Relaxed structures from a DFT study of W on Ge's site in GeSe (Pnma)

They can include metastable forms and reference structures, such as a clean host or a free molecule. Learned potentials proposed many of the starting structures, and made any amorphous part.

A periodic cell (Ge23Se24W, charge +2, atomic moments summing to 1.7 μB), relaxed in r2SCAN+rVV10:
48
Lattice="0 -3.7969 -9.0978 0 -11.3908 0 -10.9665 0 -4.5489" pbc="T T T"
W -10.322 -14.171 -12.91
Se -9.498 -12.234 -11.54
Se -9.296 -8.506 -11.472
Se -9.584 -4.746 -11.494
Ge -6.993 -12.303 -10.939
Ge -6.819 -8.485 -10.868
Ge -7.046 -4.659 -10.912
Ge -1.327 -8.56 -9.427
Se -7.197 -10.413 -9.225
Se -7.12 -6.578 -9.172
Se -7.241 -2.794 -9.248
Se -3.817 -8.577 -8.984
Se -3.605 -4.747 -9.014
Se -3.701 -12.444 -8.928
Ge -9.662 -10.416 -8.626
Ge -9.595 -6.6 -8.59
Ge -9.709 -2.85 -8.584
Ge -4.114 -10.488 -7.277
Ge -4.09 -6.647 -7.334
Ge -3.972 -2.949 -7.294
Se -9.354 -12.337 -6.966
Se -9.421 -8.518 -6.882
Se -9.252 -4.722 -6.912
Se -1.633 -10.423 -6.762
Se -1.634 -6.696 -6.758
Se -1.424 -2.853 -6.727
Ge -6.775 -4.673 -6.289
Ge -6.964 -12.219 -6.176
Ge -6.981 -8.609 -6.152
Ge -1.165 -12.251 -5.082
Ge -1.012 -4.865 -5.104
Ge -1.347 -8.558 -5.031
Se -3.683 -12.447 -4.574
Se -7.122 -6.597 -4.604
Se -7.2 -2.803 -4.588
Se -7.821 -10.45 -4.528
Se -3.851 -8.553 -4.525
Se -3.532 -4.795 -4.335
Ge -9.6 -6.505 -4.147
Ge -9.677 -2.914 -4.099
Ge -4.233 -10.54 -2.953
Ge -3.993 -2.856 -2.77
Ge -4.104 -6.701 -2.748
Se -1.765 -10.448 -2.349
Se -1.525 -2.814 -2.063
Se -1.616 -6.745 -2.001
Ge -1.329 -8.77 -0.56
Ge -1.215 -0.772 -0.616

A periodic cell (Ge23Se24W, atomic moments summing to 1.7 μB), relaxed in r2SCAN+rVV10:
48
Lattice="0 -3.7969 -9.0978 0 -11.3908 0 -10.9665 0 -4.5489" pbc="T T T"
Ge -9.751 -10.419 -13.07
Ge -9.765 -6.645 -13.052
W -10.431 -14.24 -12.758
Se -9.506 -12.324 -11.404
Se -9.3 -8.537 -11.411
Se -9.469 -4.759 -11.383
Ge -6.943 -12.343 -11.003
Ge -6.918 -4.65 -11.021
Ge -6.794 -8.487 -10.929
Se -7.082 -10.445 -9.282
Se -7.051 -6.552 -9.267
Se -7.084 -2.814 -9.27
Se -3.486 -12.433 -9.023
Se -3.663 -8.563 -9.037
Se -3.502 -4.717 -9.016
Ge -9.542 -10.413 -8.73
Ge -9.528 -6.597 -8.74
Ge -9.541 -2.856 -8.71
Ge -4.024 -10.5 -7.401
Ge -4.024 -6.663 -7.373
Ge -4.026 -2.877 -7.375
Se -9.313 -12.349 -7.07
Se -9.313 -8.501 -7.051
Se -9.258 -4.728 -7.004
Se -1.611 -10.428 -6.689
Se -1.613 -6.639 -6.648
Se -1.534 -2.896 -6.623
Ge -6.999 -12.181 -6.151
Ge -6.856 -4.703 -6.237
Ge -6.999 -8.632 -6.146
Ge -1.295 -12.286 -4.984
Ge -1.38 -8.538 -4.967
Ge -1.32 -4.848 -4.812
Se -7.956 -10.431 -4.557
Se -7.278 -6.619 -4.59
Se -7.307 -2.798 -4.592
Se -3.802 -12.405 -4.542
Se -3.881 -8.555 -4.512
Se -3.805 -4.755 -4.414
Ge -4.142 -10.497 -2.863
Ge -4.067 -6.704 -2.736
Ge -4.016 -2.837 -2.726
Se -1.61 -10.46 -2.41
Se -1.574 -6.698 -2.204
Se -1.513 -2.787 -2.17
Ge -1.188 -4.762 -0.591
Ge -1.074 -8.922 -0.522
Ge -1.087 -0.641 -0.53

A periodic cell (Ge23Se24W, charge -2), relaxed in r2SCAN+rVV10:
48
Lattice="0 -3.7969 -9.0978 0 -11.3908 0 -10.9665 0 -4.5489" pbc="T T T"
Ge -9.794 -10.435 -13.069
Ge -9.874 -6.611 -13.056
W -10.363 -14.25 -12.66
Se -9.306 -8.535 -11.436
Se -9.495 -12.265 -11.35
Se -9.457 -4.825 -11.33
Ge -6.912 -12.333 -11.077
Ge -6.885 -4.7 -11.113
Ge -6.789 -8.505 -10.97
Ge -0.948 -12.827 -9.454
Se -7.025 -2.838 -9.369
Se -7.053 -10.452 -9.312
Se -7.017 -6.575 -9.305
Se -3.641 -8.561 -9.032
Se -3.338 -4.681 -8.985
Se -3.385 -12.418 -8.942
Ge -9.534 -10.428 -8.78
Ge -9.505 -6.62 -8.816
Ge -9.474 -2.867 -8.802
Ge -3.958 -10.499 -7.357
Ge -3.924 -6.618 -7.379
Ge -3.888 -2.882 -7.291
Se -9.281 -12.383 -7.132
Se -9.297 -8.506 -7.086
Se -9.259 -4.749 -7.081
Se -1.571 -10.411 -6.631
Se -1.573 -6.632 -6.587
Se -1.426 -2.863 -6.494
Ge -6.872 -4.717 -6.283
Ge -6.997 -12.192 -6.168
Ge -7.015 -8.667 -6.155
Ge -1.33 -12.273 -4.874
Ge -1.401 -8.524 -4.894
Se -7.321 -6.63 -4.63
Ge -1.362 -4.804 -4.632
Se -7.389 -2.818 -4.649
Se -3.84 -12.378 -4.544
Se -7.951 -10.452 -4.515
Se -3.913 -8.565 -4.529
Se -3.892 -4.756 -4.531
Ge -4.134 -10.479 -2.8
Ge -4.113 -6.677 -2.807
Ge -4.041 -2.876 -2.783
Se -1.643 -10.409 -2.393
Se -1.647 -6.709 -2.269
Se -1.577 -2.845 -2.343
Ge -1.234 -4.758 -0.738
Ge -0.894 -0.429 -0.413

A periodic cell (Ge23Se24W, charge -2, atomic moments summing to 1.6 μB), relaxed in r2SCAN+rVV10:
48
Lattice="0 -3.7969 -9.0978 0 -11.3908 0 -10.9665 0 -4.5489" pbc="T T T"
Ge -9.797 -10.431 -13.055
Ge -9.816 -6.637 -13.023
W -10.387 -14.329 -12.599
Se -9.474 -12.291 -11.363
Se -9.28 -8.558 -11.405
Se -9.352 -4.878 -11.278
Ge -6.915 -12.363 -11.05
Ge -6.821 -4.754 -11.008
Ge -6.762 -8.541 -10.924
Se -7.049 -10.482 -9.281
Se -7.042 -2.852 -9.322
Se -6.986 -6.643 -9.21
Se -3.354 -12.383 -9.054
Se -3.669 -8.54 -9.034
Se -3.399 -4.656 -8.999
Ge -9.533 -10.47 -8.757
Ge -9.48 -6.655 -8.808
Ge -9.503 -2.885 -8.786
Ge -3.971 -10.534 -7.431
Ge -3.935 -6.59 -7.37
Ge -3.937 -2.79 -7.397
Se -9.289 -12.413 -7.103
Se -9.301 -8.548 -7.054
Se -9.281 -4.769 -7.071
Se -1.584 -10.399 -6.651
Se -1.575 -6.603 -6.576
Se -1.482 -2.865 -6.515
Ge -6.88 -4.751 -6.303
Ge -6.992 -12.205 -6.149
Ge -7.014 -8.71 -6.121
Ge -1.323 -12.269 -4.91
Ge -1.42 -8.509 -4.931
Se -7.319 -6.651 -4.638
Ge -1.408 -4.809 -4.557
Se -3.936 -4.696 -4.589
Se -7.344 -2.85 -4.648
Se -3.842 -12.342 -4.529
Se -7.927 -10.494 -4.466
Se -3.934 -8.564 -4.533
Ge -4.19 -6.624 -2.874
Ge -4.089 -10.448 -2.789
Ge -4.074 -2.845 -2.808
Se -1.573 -10.374 -2.411
Se -1.73 -6.623 -2.393
Se -1.609 -2.815 -2.329
Ge -1.274 -4.754 -0.761
Ge -0.753 -8.899 -0.436
Ge -0.934 -0.336 -0.445

A periodic cell (Ge23Se24W, charge -3, atomic moments summing to 0.8 μB), relaxed in r2SCAN+rVV10:
48
Lattice="0 -3.7969 -9.0978 0 -11.3908 0 -10.9665 0 -4.5489" pbc="T T T"
Ge -9.851 -10.468 -13.004
Ge -9.868 -6.594 -12.996
W -10.36 -14.201 -12.621
Se -9.314 -8.528 -11.382
Se -9.389 -12.239 -11.277
Se -9.425 -4.791 -11.305
Ge -6.851 -4.674 -11.061
Ge -6.82 -12.272 -11.002
Ge -6.79 -8.476 -10.939
Ge -0.943 -12.959 -9.488
Se -7.024 -6.552 -9.271
Se -7.009 -2.808 -9.315
Se -7.002 -10.399 -9.242
Se -3.687 -8.582 -9.055
Se -3.386 -12.44 -8.974
Se -3.316 -4.71 -8.995
Ge -9.511 -10.402 -8.803
Ge -9.528 -6.588 -8.821
Ge -9.481 -2.821 -8.803
Ge -3.953 -10.53 -7.38
Ge -3.959 -6.597 -7.405
Ge -3.878 -2.926 -7.329
Se -9.295 -12.337 -7.123
Se -9.312 -8.477 -7.083
Se -9.312 -4.71 -7.073
Se -1.568 -10.42 -6.62
Se -1.608 -6.662 -6.601
Se -1.416 -2.863 -6.475
Ge -6.916 -4.706 -6.287
Ge -7.002 -12.147 -6.147
Ge -7.026 -8.635 -6.147
Ge -1.343 -12.29 -4.863
Ge -1.429 -8.525 -4.871
Se -7.369 -6.606 -4.62
Se -3.943 -4.777 -4.625
Ge -1.405 -4.804 -4.626
Se -7.392 -2.789 -4.648
Se -3.86 -12.352 -4.547
Se -7.94 -10.42 -4.492
Se -3.945 -8.589 -4.535
Ge -4.169 -6.674 -2.861
Ge -4.14 -2.903 -2.872
Ge -4.1 -10.48 -2.746
Se -1.614 -10.459 -2.412
Se -1.695 -2.919 -2.424
Se -1.725 -6.722 -2.295
Ge -1.303 -4.776 -0.77
Ge -0.642 -0.605 -0.388

A periodic cell (Ge23Se24W, charge -1, atomic moments summing to 0.8 μB), relaxed in r2SCAN+rVV10:
48
Lattice="0 -3.7969 -9.0978 0 -11.3908 0 -10.9665 0 -4.5489" pbc="T T T"
Ge -9.771 -10.422 -13.088
Ge -9.815 -6.652 -13.08
W -10.397 -14.248 -12.655
Se -9.502 -12.265 -11.366
Se -9.302 -8.536 -11.441
Se -9.467 -4.829 -11.355
Ge -6.935 -12.328 -11.058
Ge -6.911 -4.684 -11.085
Ge -6.785 -8.504 -10.963
Se -7.06 -10.446 -9.302
Se -7.02 -6.578 -9.293
Se -7.053 -2.83 -9.346
Se -3.415 -12.42 -9.009
Se -3.644 -8.556 -9.038
Se -3.388 -4.682 -8.986
Ge -9.487 -6.632 -8.774
Ge -9.497 -2.872 -8.768
Ge -9.524 -10.425 -8.739
Ge -3.978 -10.499 -7.398
Ge -3.96 -6.625 -7.381
Ge -3.942 -2.865 -7.346
Se -9.281 -12.387 -7.103
Se -9.241 -4.751 -7.053
Se -9.288 -8.507 -7.05
Se -1.586 -10.413 -6.669
Se -1.594 -6.619 -6.586
Se -1.47 -2.882 -6.52
Ge -6.844 -4.72 -6.278
Ge -6.991 -12.189 -6.153
Ge -6.997 -8.667 -6.127
Ge -1.31 -12.272 -4.929
Ge -1.396 -8.525 -4.942
Se -7.293 -6.627 -4.619
Ge -1.36 -4.825 -4.622
Se -7.339 -2.82 -4.635
Se -3.818 -12.375 -4.529
Se -7.943 -10.451 -4.497
Se -3.905 -8.563 -4.511
Se -3.88 -4.744 -4.499
Ge -4.128 -10.48 -2.823
Ge -4.105 -6.672 -2.784
Ge -4.023 -2.858 -2.758
Se -1.597 -10.43 -2.405
Se -1.623 -6.686 -2.284
Se -1.547 -2.825 -2.3
Ge -1.216 -4.752 -0.709
Ge -0.926 -0.45 -0.456
Ge -0.986 -9.039 -0.44

A periodic cell (Ge23Se24W, charge +1, atomic moments summing to 2.5 μB), relaxed in r2SCAN+rVV10:
48
Lattice="0 -3.7969 -9.0978 0 -11.3908 0 -10.9665 0 -4.5489" pbc="T T T"
W -10.426 -14.216 -12.812
Se -9.293 -8.538 -11.456
Se -9.515 -12.275 -11.447
Se -9.512 -4.775 -11.428
Ge -6.989 -12.341 -10.97
Ge -6.959 -4.647 -11.007
Ge -6.8 -8.511 -10.905
Ge -1.283 -8.548 -9.457
Se -7.145 -10.444 -9.25
Se -7.061 -6.565 -9.257
Se -7.185 -2.822 -9.264
Se -3.655 -12.41 -8.974
Se -3.781 -8.568 -8.996
Se -3.607 -4.734 -9.017
Ge -9.607 -10.412 -8.688
Ge -9.527 -6.605 -8.705
Ge -9.633 -2.878 -8.641
Ge -4.117 -10.485 -7.31
Ge -4.097 -6.649 -7.341
Ge -4.039 -2.901 -7.339
Se -9.35 -12.355 -7.026
Se -9.334 -8.497 -7.013
Se -9.243 -4.75 -6.964
Se -1.649 -10.419 -6.726
Se -1.648 -6.661 -6.721
Se -1.525 -2.864 -6.663
Ge -6.813 -4.697 -6.27
Ge -7.006 -12.197 -6.166
Ge -6.989 -8.634 -6.162
Ge -1.235 -12.255 -5.028
Ge -1.353 -8.539 -5.014
Ge -1.158 -4.844 -4.993
Se -7.912 -10.433 -4.558
Se -7.181 -6.62 -4.597
Se -7.242 -2.809 -4.595
Se -3.741 -12.422 -4.522
Se -3.845 -8.54 -4.499
Se -3.651 -4.773 -4.345
Ge -9.644 -6.586 -4.074
Ge -9.7 -2.891 -4.036
Ge -4.192 -10.502 -2.883
Ge -4.078 -6.7 -2.716
Ge -3.999 -2.846 -2.716
Se -1.693 -10.439 -2.342
Se -1.5 -2.794 -2.06
Se -1.57 -6.715 -2.039
Ge -1.248 -8.736 -0.557
Ge -1.199 -0.76 -0.584

A periodic cell (Ge23Se24W, charge +4), relaxed in r2SCAN+rVV10:
48
Lattice="0 -3.7969 -9.0978 0 -11.3908 0 -10.9665 0 -4.5489" pbc="T T T"
W -10.194 -14.258 -13.319
Se -9.571 -12.337 -11.867
Se -9.555 -4.706 -11.819
Se -9.294 -8.556 -11.589
Ge -7.123 -12.418 -10.865
Ge -6.904 -8.522 -10.764
Ge -7.121 -4.652 -10.744
Ge -1.31 -8.67 -9.259
Se -7.421 -10.489 -9.2
Se -7.719 -2.783 -9.196
Se -7.407 -6.585 -9.121
Se -3.678 -4.755 -8.985
Se -3.729 -12.459 -8.922
Se -3.81 -8.598 -8.939
Ge -9.827 -10.374 -8.452
Ge -9.871 -6.585 -8.346
Ge -10.286 -2.79 -8.142
Ge -4.095 -10.523 -7.254
Ge -4.006 -6.675 -7.251
Ge -3.94 -2.944 -7.233
Se -1.564 -10.437 -6.859
Se -1.49 -6.687 -6.856
Se -1.303 -2.853 -6.923
Se -9.288 -4.707 -6.734
Se -9.451 -8.586 -6.607
Se -9.489 -12.108 -6.539
Ge -6.685 -4.615 -6.312
Ge -6.927 -12.203 -6.22
Ge -6.874 -8.555 -6.231
Ge -0.897 -12.284 -5.264
Ge -0.743 -4.815 -5.324
Ge -1.216 -8.563 -5.138
Se -3.419 -12.488 -4.655
Se -3.717 -8.529 -4.606
Se -6.969 -6.551 -4.632
Se -7.035 -2.771 -4.559
Se -7.535 -10.379 -4.535
Se -3.183 -4.771 -4.372
Ge -9.459 -6.47 -4.343
Ge -9.508 -3.02 -4.264
Ge -4.237 -10.558 -3.12
Ge -3.855 -2.857 -2.873
Ge -3.962 -6.657 -2.833
Se -1.829 -10.448 -2.387
Se -1.525 -6.749 -1.977
Se -1.462 -2.812 -1.88
Ge -1.37 -8.797 -0.594
Ge -1.37 -0.689 -0.593

A periodic cell (Ge23Se24W, charge +3, atomic moments summing to 0.9 μB), relaxed in r2SCAN+rVV10:
48
Lattice="0 -3.7969 -9.0978 0 -11.3908 0 -10.9665 0 -4.5489" pbc="T T T"
W -10.205 -14.261 -13.307
Se -9.553 -12.364 -11.761
Se -9.53 -4.708 -11.745
Se -9.324 -8.548 -11.505
Ge -7.097 -12.405 -10.838
Ge -6.915 -8.496 -10.754
Ge -7.115 -4.63 -10.688
Ge -1.367 -8.623 -9.304
Se -7.391 -10.473 -9.18
Se -7.381 -6.584 -9.066
Se -7.632 -2.743 -9.091
Se -3.868 -8.584 -8.95
Se -3.661 -4.738 -8.974
Se -3.738 -12.468 -8.909
Ge -9.796 -10.403 -8.453
Ge -9.848 -6.586 -8.371
Ge -10.157 -2.805 -8.215
Ge -4.117 -10.52 -7.267
Ge -4.048 -6.664 -7.262
Ge -3.955 -2.946 -7.234
Se -1.591 -10.432 -6.861
Se -1.535 -6.705 -6.863
Se -1.316 -2.843 -6.925
Se -9.356 -4.724 -6.746
Se -9.482 -12.143 -6.57
Se -9.507 -8.621 -6.616
Ge -6.79 -4.642 -6.318
Ge -6.92 -12.209 -6.181
Ge -6.932 -8.557 -6.213
Ge -0.758 -4.835 -5.337
Ge -0.946 -12.269 -5.24
Ge -1.258 -8.57 -5.13
Se -3.499 -12.48 -4.65
Se -3.773 -8.542 -4.612
Se -7.047 -6.571 -4.623
Se -7.099 -2.783 -4.563
Se -7.577 -10.385 -4.525
Se -3.237 -4.758 -4.384
Ge -9.544 -6.518 -4.228
Ge -9.58 -2.992 -4.19
Ge -4.247 -10.554 -3.103
Ge -4.023 -6.652 -2.875
Ge -3.917 -2.85 -2.879
Se -1.831 -10.426 -2.377
Se -1.575 -6.715 -2.017
Se -1.495 -2.795 -1.935
Ge -1.375 -8.742 -0.59
Ge -1.353 -0.692 -0.612

A periodic cell (Ge23Se24W, charge +2), relaxed in r2SCAN+rVV10:
48
Lattice="0 -3.7969 -9.0978 0 -11.3908 0 -10.9665 0 -4.5489" pbc="T T T"
W -10.224 -14.317 -13.276
Se -9.525 -12.385 -11.711
Se -9.498 -4.749 -11.71
Se -9.286 -8.571 -11.467
Ge -7.079 -12.415 -10.839
Ge -6.868 -8.514 -10.756
Ge -7.101 -4.617 -10.696
Ge -1.34 -8.623 -9.355
Se -7.334 -10.483 -9.168
Se -7.304 -6.585 -9.072
Se -7.582 -2.741 -9.064
Se -3.846 -8.579 -8.97
Se -3.603 -4.726 -9.013
Se -3.671 -12.47 -8.944
Ge -9.758 -10.409 -8.484
Ge -9.771 -6.587 -8.433
Ge -10.1 -2.807 -8.232
Ge -4.084 -10.531 -7.301
Ge -4.017 -6.644 -7.297
Ge -3.923 -2.946 -7.276
Se -1.57 -10.417 -6.857
Se -1.516 -6.703 -6.872
Se -1.284 -2.855 -6.924
Se -9.354 -4.737 -6.768
Se -9.469 -8.575 -6.728
Se -9.473 -12.115 -6.567
Ge -6.807 -4.64 -6.337
Ge -6.915 -12.198 -6.158
Ge -6.919 -8.554 -6.221
Ge -0.756 -4.835 -5.324
Ge -0.934 -12.258 -5.238
Ge -1.269 -8.562 -5.12
Se -3.517 -12.487 -4.683
Se -3.789 -8.525 -4.646
Se -7.064 -6.572 -4.638
Se -7.117 -2.794 -4.57
Se -7.606 -10.361 -4.526
Se -3.243 -4.767 -4.39
Ge -9.554 -6.572 -4.157
Ge -9.597 -2.989 -4.124
Ge -4.235 -10.552 -3.131
Ge -4.019 -6.659 -2.878
Ge -3.887 -2.841 -2.887
Se -1.828 -10.427 -2.435
Se -1.567 -6.729 -2.043
Se -1.462 -2.78 -1.958
Ge -1.286 -8.787 -0.626
Ge -1.271 -0.648 -0.631

A periodic cell (Ge23Se24W, charge -4), relaxed in r2SCAN+rVV10:
48
Lattice="0 -3.7969 -9.0978 0 -11.3908 0 -10.9665 0 -4.5489" pbc="T T T"
Ge -10.377 -10.147 -12.889
Ge -10.077 -6.189 -12.914
W -10.32 -14.402 -12.635
Se -9.463 -12.301 -11.354
Ge -6.9 -12.312 -11.059
Se -9.108 -8.424 -11.133
Se -9.205 -4.729 -11.141
Ge -6.622 -4.754 -10.864
Ge -6.668 -8.489 -10.734
Se -6.937 -2.788 -9.271
Se -6.95 -10.516 -9.167
Se -3.23 -4.756 -9.077
Ge -0.477 -12.454 -9.021
Se -3.1 -12.442 -9.01
Ge -9.47 -10.331 -8.958
Se -3.635 -8.642 -9.006
Se -6.878 -6.549 -9.018
Ge -9.461 -6.584 -8.919
Ge -9.46 -2.765 -8.803
Ge -3.855 -10.649 -7.401
Ge -3.842 -6.636 -7.393
Ge -3.774 -2.924 -7.402
Se -9.45 -8.498 -7.156
Se -9.354 -12.304 -7.149
Se -9.402 -4.646 -7.076
Se -1.493 -6.713 -6.606
Se -1.49 -10.47 -6.525
Se -1.39 -2.994 -6.469
Ge -7.073 -12.196 -6.165
Ge -7.077 -4.683 -6.209
Ge -7.199 -8.562 -6.14
Ge -1.42 -8.554 -4.829
Se -3.939 -12.439 -4.695
Ge -1.361 -12.431 -4.682
Se -3.965 -8.623 -4.671
Se -3.98 -4.809 -4.677
Se -7.732 -6.581 -4.641
Ge -1.418 -4.88 -4.604
Se -7.517 -2.74 -4.583
Se -7.933 -10.443 -4.508
Ge -4.283 -6.732 -2.963
Ge -4.231 -2.929 -2.954
Ge -4.178 -10.567 -2.891
Se -1.717 -10.443 -2.556
Se -1.733 -2.897 -2.493
Se -1.842 -6.75 -2.377
Ge -1.313 -4.833 -0.886
Ge -0.821 -0.218 -0.556

A periodic cell (Ge23Se24W, charge +2, net moment 2 μB), relaxed in HSE06:
48
Lattice="0 -3.7969 -9.0978 0 -11.3908 0 -10.9665 0 -4.5489" pbc="T T T"
W -10.32 -14.182 -12.91
Se -9.524 -12.245 -11.526
Se -9.293 -8.504 -11.458
Se -9.598 -4.746 -11.486
Ge -7.019 -12.304 -10.952
Ge -6.814 -8.477 -10.867
Ge -7.078 -4.639 -10.916
Ge -1.319 -8.566 -9.434
Se -7.209 -10.413 -9.237
Se -7.105 -6.557 -9.18
Se -7.256 -2.779 -9.247
Se -3.797 -8.586 -8.997
Se -3.564 -4.745 -9
Se -3.669 -12.449 -8.931
Ge -9.653 -10.398 -8.628
Ge -9.568 -6.594 -8.596
Ge -9.698 -2.853 -8.575
Ge -4.095 -10.492 -7.292
Ge -4.08 -6.663 -7.344
Ge -3.975 -2.947 -7.302
Se -9.369 -12.324 -6.968
Se -9.426 -8.501 -6.892
Se -9.258 -4.721 -6.903
Se -1.621 -10.416 -6.772
Se -1.625 -6.7 -6.769
Se -1.434 -2.853 -6.73
Ge -6.806 -4.679 -6.255
Ge -6.991 -12.203 -6.161
Ge -7.004 -8.611 -6.132
Ge -1.174 -12.244 -5.09
Ge -1.048 -4.869 -5.109
Ge -1.333 -8.561 -5.045
Se -3.67 -12.45 -4.585
Se -7.153 -6.606 -4.581
Se -7.233 -2.79 -4.574
Se -7.855 -10.449 -4.518
Se -3.826 -8.57 -4.531
Se -3.527 -4.797 -4.336
Ge -9.621 -6.513 -4.117
Ge -9.687 -2.908 -4.086
Ge -4.2 -10.55 -2.961
Ge -4.084 -6.718 -2.761
Ge -3.976 -2.854 -2.771
Se -1.742 -10.462 -2.361
Se -1.598 -6.756 -2.006
Se -1.505 -2.805 -2.05
Ge -1.326 -8.781 -0.579
Ge -1.207 -0.774 -0.616

A periodic cell (Ge23Se24W, charge +1, net moment 3 μB), relaxed in HSE06:
48
Lattice="0 -3.7969 -9.0978 0 -11.3908 0 -10.9665 0 -4.5489" pbc="T T T"
W -10.419 -14.218 -12.815
Se -9.517 -12.279 -11.435
Se -9.295 -8.53 -11.446
Se -9.51 -4.772 -11.422
Ge -6.992 -12.344 -10.978
Ge -6.975 -4.636 -11
Ge -6.806 -8.505 -10.897
Ge -1.275 -8.557 -9.453
Se -7.165 -10.451 -9.261
Se -7.077 -6.554 -9.262
Se -7.2 -2.811 -9.263
Se -3.625 -12.428 -8.971
Se -3.766 -8.564 -9.01
Se -3.571 -4.73 -9.008
Ge -9.603 -10.399 -8.668
Ge -9.529 -6.606 -8.697
Ge -9.628 -2.876 -8.639
Ge -4.103 -10.485 -7.333
Ge -4.093 -6.654 -7.349
Ge -4.05 -2.906 -7.34
Se -9.358 -12.353 -7.028
Se -9.349 -8.483 -6.992
Se -9.254 -4.751 -6.963
Se -1.648 -10.425 -6.724
Se -1.644 -6.666 -6.732
Se -1.539 -2.86 -6.679
Ge -7.022 -12.182 -6.157
Ge -7.002 -8.641 -6.153
Ge -6.841 -4.697 -6.246
Ge -1.233 -12.257 -5.029
Ge -1.347 -8.542 -5.025
Ge -1.16 -4.847 -5.015
Se -7.926 -10.429 -4.556
Se -7.205 -6.63 -4.589
Se -7.257 -2.792 -4.584
Se -3.728 -12.419 -4.534
Se -3.829 -8.556 -4.507
Se -3.623 -4.772 -4.335
Ge -9.653 -6.587 -4.051
Ge -9.701 -2.88 -4.029
Ge -4.174 -10.509 -2.889
Ge -4.064 -6.715 -2.727
Ge -3.989 -2.837 -2.721
Se -1.688 -10.442 -2.347
Se -1.492 -2.807 -2.056
Se -1.557 -6.716 -2.042
Ge -1.25 -8.733 -0.579
Ge -1.197 -0.772 -0.604

A periodic cell (Ge23Se24W, net moment 2 μB), relaxed in HSE06:
48
Lattice="0 -3.7969 -9.0978 0 -11.3908 0 -10.9665 0 -4.5489" pbc="T T T"
Ge -9.75 -10.427 -13.065
Ge -9.769 -6.638 -13.048
W -10.457 -14.238 -12.773
Se -9.513 -12.31 -11.381
Se -9.304 -8.532 -11.413
Se -9.478 -4.769 -11.366
Ge -6.978 -12.337 -11.002
Ge -6.948 -4.649 -11.029
Ge -6.805 -8.492 -10.928
Se -7.105 -10.442 -9.277
Se -7.07 -6.551 -9.276
Se -7.121 -2.816 -9.278
Se -3.48 -12.429 -9.021
Se -3.648 -8.565 -9.033
Se -3.484 -4.723 -9.021
Ge -9.557 -10.404 -8.722
Ge -9.53 -6.593 -8.73
Ge -9.561 -2.86 -8.701
Ge -4.006 -10.496 -7.389
Ge -4.001 -6.661 -7.375
Ge -4.005 -2.886 -7.377
Se -9.33 -12.351 -7.065
Se -9.321 -8.495 -7.048
Se -9.262 -4.731 -6.992
Se -1.593 -10.419 -6.7
Se -1.596 -6.648 -6.657
Se -1.549 -2.902 -6.626
Ge -6.869 -4.704 -6.228
Ge -7.025 -12.176 -6.14
Ge -7.017 -8.643 -6.139
Ge -1.27 -12.287 -5.005
Ge -1.358 -8.542 -4.972
Ge -1.287 -4.851 -4.844
Se -7.296 -6.628 -4.587
Se -7.328 -2.8 -4.584
Se -3.766 -12.406 -4.54
Se -7.967 -10.429 -4.545
Se -3.848 -8.552 -4.514
Se -3.767 -4.753 -4.412
Ge -4.121 -10.497 -2.874
Ge -4.05 -6.697 -2.744
Ge -3.984 -2.837 -2.726
Se -1.61 -10.456 -2.425
Se -1.563 -6.713 -2.188
Se -1.487 -2.777 -2.159
Ge -1.191 -4.766 -0.579
Ge -1.1 -0.656 -0.555
Ge -1.098 -8.902 -0.543

A periodic cell (Ge23Se24W, charge -1, net moment 1 μB), relaxed in HSE06:
48
Lattice="0 -3.7969 -9.0978 0 -11.3908 0 -10.9665 0 -4.5489" pbc="T T T"
Ge -9.762 -10.421 -13.083
Ge -9.792 -6.644 -13.069
W -10.425 -14.239 -12.667
Se -9.52 -12.261 -11.359
Se -9.292 -8.537 -11.437
Se -9.481 -4.82 -11.35
Ge -6.942 -4.675 -11.084
Ge -6.975 -12.328 -11.049
Ge -6.79 -8.503 -10.949
Se -7.084 -10.446 -9.295
Se -7.035 -6.567 -9.299
Se -7.085 -2.829 -9.344
Se -3.391 -12.429 -9.009
Se -3.631 -8.55 -9.041
Se -3.37 -4.69 -8.996
Ge -9.492 -6.623 -8.764
Ge -9.522 -2.868 -8.759
Ge -9.539 -10.413 -8.73
Ge -3.966 -10.5 -7.409
Ge -3.939 -6.624 -7.38
Ge -3.907 -2.874 -7.35
Se -9.287 -12.375 -7.103
Se -9.292 -8.504 -7.049
Se -9.241 -4.743 -7.045
Se -1.581 -10.409 -6.676
Se -1.58 -6.633 -6.588
Se -1.467 -2.883 -6.509
Ge -6.853 -4.723 -6.26
Ge -7.008 -12.175 -6.138
Ge -7.007 -8.674 -6.121
Ge -1.291 -12.269 -4.94
Ge -1.381 -8.531 -4.947
Se -7.298 -6.635 -4.602
Ge -1.346 -4.837 -4.649
Se -7.335 -2.817 -4.619
Se -3.789 -12.374 -4.537
Se -7.975 -10.446 -4.496
Se -3.881 -8.575 -4.515
Se -3.855 -4.752 -4.496
Ge -4.11 -10.49 -2.833
Ge -4.094 -6.679 -2.793
Ge -4.009 -2.858 -2.771
Se -1.589 -10.435 -2.408
Se -1.632 -6.685 -2.286
Se -1.548 -2.829 -2.3
Ge -1.216 -4.757 -0.714
Ge -0.991 -9.031 -0.453
Ge -0.942 -0.465 -0.474
